Computed properties of Na2AlCoO4 (P2/m)

This crystal was modelled from Na2TlFeO4 (P2/m) by replacing Tl by Al, then replacing Fe by Co.

Method
We optimised the atoms and lattice with plane-wave r2SCAN in VASP, keeping the symmetry. We then ran the hybrid HSE06 (VASP) on the result. For comparison we relaxed it with PBEsol (VASP).

Computing times, on virtual CPUs of a shared AMD EPYC server
Method | k-points | One run
r2SCAN (VASP) | 6×6×6 | 3.2 min on 16 CPUs
PBEsol (VASP) | 6×6×6 | 1.7 min on 4 CPUs
HSE06 (VASP) | 4×4×4 | 50 min on 16 CPUs
One run is the wall time to compute the 16-atom cell from scratch, at fixed geometry with those k-points, plus any analysis of its bands, orbitals and charges, which differs between methods.

The properties listed below are for a state with no moment on Co.

Structure
data_Na2AlCoO4
_symmetry_space_group_name_H-M 'P2/m'
_symmetry_Int_Tables_number 10
_cell_length_a 4.962
_cell_length_b 2.872
_cell_length_c 5.484
_cell_angle_alpha 90
_cell_angle_beta 107.63
_cell_angle_gamma 90
loop_
_atom_site_label
_atom_site_fract_x
_atom_site_fract_y
_atom_site_fract_z
O1 0.2263 0 0.6925
O2 0.2659 0.5 0.3098
Na1 0 0 0
Na2 0.5 0.5 0
Co1 0.5 0 0.5
Al1 0 0.5 0.5

Na has 6 O at 2.29 to 2.33 Å; Al has 6 O at 1.91 to 1.93 Å; Co has 6 O at 1.94 to 1.96 Å.

Properties
Band gap (eV): r2SCAN gives 1.81, HSE06 gives 4.24, PBEsol gives 0.84
Formation energy (eV/atom): r2SCAN gives −2.237, PBEsol gives −2.006
Volume per atom (Å³): r2SCAN gives 9.31, PBEsol gives 9.37
Harmonic-mean electron mass (m_e): r2SCAN gives 1.083, PBEsol gives 0.993
Harmonic-mean hole mass (m_e): r2SCAN gives 3.77, PBEsol gives 3.82

In r2SCAN the valence edge is mainly Co d; the conduction edge is mainly Co d. PBEsol+DMFT in the program w2dynamics has no result, as its moments came out too far above those with which the cell was relaxed.

Stability
At 0 K, the machine-learned potential MACE-MPA-0 finds no imaginary vibration at the zone centre.